Trigonal Sc3GaS6 from first principles

This crystal was derived from In3GaO6 (R3; itself made from In2O3 by substitution) by replacing In by Sc, then replacing O by S.

PBE: plane-wave DFT (VASP), gave the structure
MACE-MPA-0: machine-learned potential, relaxed for itself
LAK: meta-GGA DFT (VASP), at the PBE geometry

Computing times, on virtual CPUs of a shared server
Method | k-points | One run
PBE (VASP) | 5×5×5 | 3.6 min on 1 CPU
LAK (VASP) | 5×5×5 | 7 min on 2 CPUs
MACE-MPA-0 | n/a | under 1 s on 1 CPU
One run is the wall time to compute the 10-atom cell from scratch, at fixed geometry with those k-points, plus any analysis of its bands, orbitals and charges, which differs between methods.

The formation energy's elemental references include the S8 molecule. In PBE, the conduction edge lies off the points of symmetry and was only roughly located, which at times puts the electron mass 10% or more off.

The crystal is trigonal (R3). Its primitive cell in JSON:
{"lattice_angstrom": [[3.2151, 1.8563, 5.7976], [-3.2151, 1.8563, 5.7976], [0.0, -3.7125, 5.7976]], "species": ["S", "S", "S", "S", "S", "S", "Ga", "Sc", "Sc", "Sc"], "fractional": [[0.0577, 0.7457, 0.4504], [0.7457, 0.4504, 0.0577], [0.4504, 0.0577, 0.7457], [0.9398, 0.2389, 0.5639], [0.5639, 0.9398, 0.2389], [0.2389, 0.5639, 0.9398], [0.852, 0.852, 0.852], [0.6544, 0.6544, 0.6544], [0.3468, 0.3468, 0.3468], [0.1504, 0.1504, 0.1504]]}

Property | Method and value
Band gap (eV) | PBE gives 1.17, LAK gives 1.79
Formation energy (eV/atom) | PBE gives −1.498, MACE-MPA-0 gives −1.508
Volume per atom (Å³) | PBE gives 20.76, MACE-MPA-0 gives 20.63
Bulk modulus (GPa) | MACE-MPA-0 gives 76
Harmonic-mean electron mass (m_e) | PBE gives 0.985

In PBE the gap is indirect; the valence edge is mainly S p; the conduction edge is mainly Sc d and Ga s.

At 0 K, MACE-MPA-0 finds no imaginary vibration in a supercell of 80 atoms.